Relaxed structures: InP

In InP, one In atom in 16 was replaced by Cd, Sn or Hg. All runs used one cell of 32 atoms, in which the atoms and the lattice relaxed.

Cd substituting for In in InP (F-43m), 1 in 16, relaxed in r2SCAN (VASP):
{"group": "I-43m", "cell": {"a": 11.803}, "sites": [["Cd", "2a", 0, 0, 0], ["In", "6b", 0, 0, 0.5], ["In", "24g", 0.0017, 0.2494, 0.7506], ["P", "8c", 0.1252, 0.1252, 0.8748], ["P", "24g", 0.1246, 0.1246, 0.3745]]}

Cd substituting for In in InP (F-43m), 1 in 16, relaxed in PBEsol (VASP):
{"group": "I-43m", "cell": {"a": 11.747}, "sites": [["Cd", "2a", 0, 0, 0], ["In", "6b", 0, 0, 0.5], ["In", "24g", 0.0018, 0.2494, 0.7506], ["P", "8c", 0.1245, 0.1245, 0.8755], ["P", "24g", 0.1247, 0.1247, 0.3744]]}

Sn substituting for In in InP (F-43m), 1 in 16, relaxed in r2SCAN (VASP):
{"group": "I-43m", "cell": {"a": 11.847}, "sites": [["In", "6b", 0, 0, 0.5], ["In", "24g", 0.0009, 0.2509, 0.2509], ["P", "8c", 0.127, 0.127, 0.873], ["P", "24g", 0.1248, 0.1248, 0.3751], ["Sn", "2a", 0, 0, 0]]}

Sn substituting for In in InP (F-43m), 1 in 16, relaxed in PBEsol (VASP):
{"group": "I-43m", "cell": {"a": 11.795}, "sites": [["In", "6b", 0, 0, 0.5], ["In", "24g", 0.0013, 0.2508, 0.2508], ["P", "8c", 0.1266, 0.1266, 0.8734], ["P", "24g", 0.1248, 0.375, 0.625], ["Sn", "2a", 0, 0, 0]]}

Hg substituting for In in InP (F-43m), 1 in 16, relaxed in r2SCAN (VASP):
{"group": "I-43m", "cell": {"a": 11.801}, "sites": [["Hg", "2a", 0, 0, 0], ["In", "6b", 0, 0, 0.5], ["In", "24g", 0.0013, 0.2494, 0.7506], ["P", "8c", 0.1249, 0.1249, 0.8751], ["P", "24g", 0.1247, 0.1247, 0.3745]]}

Hg substituting for In in InP (F-43m), 1 in 16, relaxed in PBEsol (VASP):
{"group": "I-43m", "cell": {"a": 11.746}, "sites": [["Hg", "2a", 0, 0, 0], ["In", "6b", 0, 0, 0.5], ["In", "24g", 0.0016, 0.2493, 0.7507], ["P", "8c", 0.1243, 0.1243, 0.8757], ["P", "24g", 0.1247, 0.1247, 0.3744]]}
